Relaxed structures: LaAuGe

A uniaxial stress strained LaAuGe along [0001]. Positive strain is tensile. The atoms and the rest of the lattice relaxed, so that the only stress is the imposed one.

LaAuGe (P63mc), -0.8% uniaxial strain along [0001], relaxed in r2SCAN:
{"group": "P6_3mc", "cell": {"a": 4.499, "c": 8.149}, "sites": [["Au", "2b", "1/3", "2/3", 0.2467], ["Ge", "2b", "1/3", "2/3", 0.782], ["La", "2a", 0, 0, 0.0083]]}

LaAuGe (P63mc), -0.8% uniaxial strain along [0001], relaxed in PBEsol:
{"group": "P6_3mc", "cell": {"a": 4.487, "c": 7.872}, "sites": [["Au", "2b", "1/3", "2/3", 0.2412], ["Ge", "2b", "1/3", "2/3", 0.7884], ["La", "2a", 0, 0, 0.0074]]}

LaAuGe (P63mc), +0.8% uniaxial strain along [0001], relaxed in r2SCAN:
{"group": "P6_3mc", "cell": {"a": 4.481, "c": 8.281}, "sites": [["Au", "2b", "1/3", "2/3", 0.2483], ["Ge", "2b", "1/3", "2/3", 0.7797], ["La", "2a", 0, 0, 0.009]]}

LaAuGe (P63mc), +0.8% uniaxial strain along [0001], relaxed in PBEsol:
{"group": "P6_3mc", "cell": {"a": 4.469, "c": 7.999}, "sites": [["Au", "2b", "1/3", "2/3", 0.2427], ["Ge", "2b", "1/3", "2/3", 0.7867], ["La", "2a", 0, 0, 0.0077]]}

LaAuGe (P63mc), +1.6% uniaxial strain along [0001], relaxed in r2SCAN:
{"group": "P6_3mc", "cell": {"a": 4.471, "c": 8.346}, "sites": [["Au", "2b", "1/3", "2/3", 0.249], ["Ge", "2b", "1/3", "2/3", 0.7786], ["La", "2a", 0, 0, 0.0094]]}

LaAuGe (P63mc), +1.6% uniaxial strain along [0001], relaxed in PBEsol:
{"group": "P6_3mc", "cell": {"a": 4.46, "c": 8.062}, "sites": [["Au", "2b", "1/3", "2/3", 0.2434], ["Ge", "2b", "1/3", "2/3", 0.7857], ["La", "2a", 0, 0, 0.008]]}

LaAuGe (P63mc), +1.6% uniaxial strain along [0001], other dimensions held, relaxed in r2SCAN:
{"group": "P6_3mc", "cell": {"a": 4.49, "c": 8.346}, "sites": [["Au", "2b", "1/3", "2/3", 0.2492], ["Ge", "2b", "1/3", "2/3", 0.7785], ["La", "2a", 0, 0, 0.0094]]}

LaAuGe (P63mc), +1.6% uniaxial strain along [0001], other dimensions held, relaxed in PBEsol:
{"group": "P6_3mc", "cell": {"a": 4.478, "c": 8.062}, "sites": [["Au", "2b", "1/3", "2/3", 0.2433], ["Ge", "2b", "1/3", "2/3", 0.786], ["La", "2a", 0, 0, 0.0078]]}
